Relaxed structures: TeO3

In TeO3, every Te atom was replaced by S or Se. Each began in the structure of TeO3, and the atoms and the lattice relaxed within its symmetry.

TeO3 (P6322), relaxed in PBEsol (Quantum ESPRESSO):
{"group": "P6_322", "cell": {"a": 4.805, "c": 4.488}, "sites": [["O", "6g", 0, 0.332, 0], ["Te", "2c", "1/3", "2/3", 0.25]]}

TeO3 (P6322), relaxed in optB88-vdW (VASP):
{"group": "P6_322", "cell": {"a": 4.823, "c": 4.514}, "sites": [["O", "6g", 0, 0.3328, 0], ["Te", "2c", "1/3", "2/3", 0.25]]}

TeO3 (P6322), relaxed in TM (VASP):
{"group": "P6_322", "cell": {"a": 4.768, "c": 4.459}, "sites": [["O", "6g", 0, 0.3328, 0], ["Te", "2c", "1/3", "2/3", 0.25]]}

SO3 (P6322), unstable to distortion according to a learned potential, relaxed in PBEsol (Quantum ESPRESSO):
{"group": "P6_322", "cell": {"a": 4.22, "c": 3.861}, "sites": [["O", "6g", 0, 0.3379, 0], ["S", "2c", "1/3", "2/3", 0.25]]}

SO3 (P6322), unstable to distortion according to a learned potential, relaxed in optB88-vdW (VASP):
{"group": "P6_322", "cell": {"a": 4.295, "c": 3.929}, "sites": [["O", "6g", 0, 0.3354, 0], ["S", "2c", "1/3", "2/3", 0.25]]}

SO3 (P6322), unstable to distortion according to a learned potential, relaxed in TM (VASP):
{"group": "P6_322", "cell": {"a": 4.241, "c": 3.886}, "sites": [["O", "6g", 0, 0.3348, 0], ["S", "2c", "1/3", "2/3", 0.25]]}

SeO3 (P6322), relaxed in PBEsol (Quantum ESPRESSO):
{"group": "P6_322", "cell": {"a": 4.52, "c": 4.177}, "sites": [["O", "6g", 0, 0.3285, 0], ["Se", "2c", "1/3", "2/3", 0.25]]}

SeO3 (P6322), relaxed in optB88-vdW (VASP):
{"group": "P6_322", "cell": {"a": 4.596, "c": 4.254}, "sites": [["O", "6g", 0, 0.326, 0], ["Se", "2c", "1/3", "2/3", 0.25]]}

SeO3 (P6322), relaxed in TM (VASP):
{"group": "P6_322", "cell": {"a": 4.526, "c": 4.19}, "sites": [["O", "6g", 0, 0.3263, 0], ["Se", "2c", "1/3", "2/3", 0.25]]}
